Relaxed structures: ScAl3N4

In ScAl3N4, one Al atom in 18 (site 4 of 6) was replaced by Si or Hg. All runs used one cell of 48 atoms, in which the atoms and the lattice relaxed.

ScAl3N4 (P3m1), relaxed in r2SCAN (VASP):
{"group": "P3m1", "cell": {"a": 3.195, "c": 20.568}, "sites": [["Al", "1b", "1/3", "2/3", 0.0061], ["Al", "1b", "1/3", "2/3", 0.2442], ["Al", "1c", "2/3", "1/3", 0.1251], ["Al", "1c", "2/3", "1/3", 0.363], ["Al", "1c", "2/3", "1/3", 0.6253], ["Al", "1c", "2/3", "1/3", 0.8874], ["N", "1b", "1/3", "2/3", 0.0985], ["N", "1b", "1/3", "2/3", 0.3365], ["N", "1b", "1/3", "2/3", 0.598], ["N", "1b", "1/3", "2/3", 0.86], ["N", "1c", "2/3", "1/3", 0.2175], ["N", "1c", "2/3", "1/3", 0.4546], ["N", "1c", "2/3", "1/3", 0.7167], ["N", "1c", "2/3", "1/3", 0.9796], ["Sc", "1b", "1/3", "2/3", 0.4928], ["Sc", "1b", "1/3", "2/3", 0.7548]]}

ScAl3N4 (P3m1), relaxed in PBEsol (VASP):
{"group": "P3m1", "cell": {"a": 3.199, "c": 20.499}, "sites": [["Al", "1b", "1/3", "2/3", 0.0054], ["Al", "1b", "1/3", "2/3", 0.2445], ["Al", "1c", "2/3", "1/3", 0.125], ["Al", "1c", "2/3", "1/3", 0.3639], ["Al", "1c", "2/3", "1/3", 0.6251], ["Al", "1c", "2/3", "1/3", 0.8862], ["N", "1b", "1/3", "2/3", 0.0984], ["N", "1b", "1/3", "2/3", 0.3375], ["N", "1b", "1/3", "2/3", 0.5979], ["N", "1b", "1/3", "2/3", 0.8588], ["N", "1c", "2/3", "1/3", 0.218], ["N", "1c", "2/3", "1/3", 0.4559], ["N", "1c", "2/3", "1/3", 0.717], ["N", "1c", "2/3", "1/3", 0.9791], ["Sc", "1b", "1/3", "2/3", 0.4932], ["Sc", "1b", "1/3", "2/3", 0.7541]]}

Si substituting for Al (site 4 of 6) in ScAl3N4 (P3m1), 1 in 18, spin-polarized, relaxed in r2SCAN (VASP):
{"group": "P31m", "cell": {"a": 5.504, "c": 20.721}, "sites": [["Al", "1a", 0, 0, 0.1252], ["Al", "1a", 0, 0, 0.3618], ["Al", "1a", 0, 0, 0.8885], ["Al", "2b", "1/3", "2/3", 0.1252], ["Al", "2b", "1/3", "2/3", 0.3625], ["Al", "2b", "1/3", "2/3", 0.6276], ["Al", "2b", "1/3", "2/3", 0.8879], ["Al", "3c", 0, 0.6664, 0.2438], ["Al", "3c", 0, 0.6665, 0.0065], ["N", "1a", 0, 0, 0.217], ["N", "1a", 0, 0, 0.4522], ["N", "1a", 0, 0, 0.7107], ["N", "1a", 0, 0, 0.98], ["N", "2b", "1/3", "2/3", 0.2168], ["N", "2b", "1/3", "2/3", 0.4535], ["N", "2b", "1/3", "2/3", 0.7167], ["N", "2b", "1/3", "2/3", 0.9797], ["N", "3c", 0, 0.6662, 0.3355], ["N", "3c", 0, 0.6666, 0.0982], ["N", "3c", 0, 0.6675, 0.8604], ["N", "3c", 0, 0.6871, 0.6006], ["Sc", "3c", 0, 0.6684, 0.756], ["Sc", "3c", 0, 0.6687, 0.4915], ["Si", "1a", 0, 0, 0.6272]]}

Si substituting for Al (site 4 of 6) in ScAl3N4 (P3m1), 1 in 18, spin-polarized, relaxed in PBEsol (VASP):
{"group": "P31m", "cell": {"a": 5.509, "c": 20.664}, "sites": [["Al", "1a", 0, 0, 0.125], ["Al", "1a", 0, 0, 0.3625], ["Al", "1a", 0, 0, 0.8875], ["Al", "2b", "1/3", "2/3", 0.125], ["Al", "2b", "1/3", "2/3", 0.3633], ["Al", "2b", "1/3", "2/3", 0.6272], ["Al", "2b", "1/3", "2/3", 0.8868], ["Al", "3c", 0, 0.6663, 0.2441], ["Al", "3c", 0, 0.6665, 0.0059], ["N", "1a", 0, 0, 0.2173], ["N", "1a", 0, 0, 0.4535], ["N", "1a", 0, 0, 0.7114], ["N", "1a", 0, 0, 0.9794], ["N", "2b", "1/3", "2/3", 0.2171], ["N", "2b", "1/3", "2/3", 0.4548], ["N", "2b", "1/3", "2/3", 0.7171], ["N", "2b", "1/3", "2/3", 0.9791], ["N", "3c", 0, 0.6661, 0.3363], ["N", "3c", 0, 0.6666, 0.0981], ["N", "3c", 0, 0.6676, 0.8593], ["N", "3c", 0, 0.6872, 0.6006], ["Sc", "3c", 0, 0.6682, 0.7555], ["Sc", "3c", 0, 0.6687, 0.4921], ["Si", "1a", 0, 0, 0.6271]]}

Hg substituting for Al (site 4 of 6) in ScAl3N4 (P3m1), 1 in 18, spin-polarized, relaxed in r2SCAN (VASP):
{"group": "P31m", "cell": {"a": 5.568, "c": 20.739}, "sites": [["Al", "1a", 0, 0, 0.1253], ["Al", "1a", 0, 0, 0.3609], ["Al", "1a", 0, 0, 0.8888], ["Al", "2b", "1/3", "2/3", 0.1252], ["Al", "2b", "1/3", "2/3", 0.3602], ["Al", "2b", "1/3", "2/3", 0.6275], ["Al", "2b", "1/3", "2/3", 0.8907], ["Al", "3c", 0, 0.667, 0.2429], ["Al", "3c", 0, 0.6673, 0.0074], ["Hg", "1a", 0, 0, 0.6211], ["N", "1a", 0, 0, 0.2168], ["N", "1a", 0, 0, 0.4521], ["N", "1a", 0, 0, 0.7312], ["N", "1a", 0, 0, 0.9809], ["N", "2b", "1/3", "2/3", 0.2168], ["N", "2b", "1/3", "2/3", 0.4506], ["N", "2b", "1/3", "2/3", 0.7177], ["N", "2b", "1/3", "2/3", 0.9819], ["N", "3c", 0, 0.6048, 0.5915], ["N", "3c", 0, 0.6638, 0.8633], ["N", "3c", 0, 0.667, 0.0991], ["N", "3c", 0, 0.6672, 0.3345], ["Sc", "3c", 0, 0.66, 0.7592], ["Sc", "3c", 0, 0.6639, 0.4892]]}

Hg substituting for Al (site 4 of 6) in ScAl3N4 (P3m1), 1 in 18, spin-polarized, relaxed in PBEsol (VASP):
{"group": "P31m", "cell": {"a": 5.572, "c": 20.666}, "sites": [["Al", "1a", 0, 0, 0.125], ["Al", "1a", 0, 0, 0.3617], ["Al", "1a", 0, 0, 0.8876], ["Al", "2b", "1/3", "2/3", 0.1249], ["Al", "2b", "1/3", "2/3", 0.361], ["Al", "2b", "1/3", "2/3", 0.6273], ["Al", "2b", "1/3", "2/3", 0.8895], ["Al", "3c", 0, 0.6669, 0.2431], ["Al", "3c", 0, 0.6673, 0.0067], ["Hg", "1a", 0, 0, 0.6207], ["N", "1a", 0, 0, 0.2171], ["N", "1a", 0, 0, 0.4533], ["N", "1a", 0, 0, 0.7306], ["N", "1a", 0, 0, 0.9803], ["N", "2b", "1/3", "2/3", 0.2171], ["N", "2b", "1/3", "2/3", 0.452], ["N", "2b", "1/3", "2/3", 0.7184], ["N", "2b", "1/3", "2/3", 0.9814], ["N", "3c", 0, 0.6079, 0.5917], ["N", "3c", 0, 0.664, 0.8623], ["N", "3c", 0, 0.667, 0.099], ["N", "3c", 0, 0.6671, 0.3353], ["Sc", "3c", 0, 0.6607, 0.7585], ["Sc", "3c", 0, 0.6643, 0.4902]]}
